Relaxed structures: BaSrHf2O6

In BaSrHf2O6, every Ba atom was replaced by Ca, Sn or Pb. Each began in the structure of BaSrHf2O6, and the atoms and the lattice relaxed within its symmetry.

PbSrHf2O6 (P4/mmm), held on the lattice of BaSrHf2O6, relaxed in PBEsol (VASP):
{"group": "P4/mmm", "cell": {"a": 4.121, "c": 8.241}, "sites": [["Hf", "2g", 0, 0, 0.2492], ["O", "1a", 0, 0, 0], ["O", "1b", 0, 0, 0.5], ["O", "4i", 0, 0.5, 0.2445], ["Pb", "1d", 0.5, 0.5, 0.5], ["Sr", "1c", 0.5, 0.5, 0]]}

PbSrHf2O6 (P4/mmm), held on the lattice of BaSrHf2O6, relaxed in r2SCAN (VASP):
{"group": "P4/mmm", "cell": {"a": 4.134, "c": 8.268}, "sites": [["Hf", "2g", 0, 0, 0.2496], ["O", "1a", 0, 0, 0], ["O", "1b", 0, 0, 0.5], ["O", "4i", 0, 0.5, 0.2462], ["Pb", "1d", 0.5, 0.5, 0.5], ["Sr", "1c", 0.5, 0.5, 0]]}
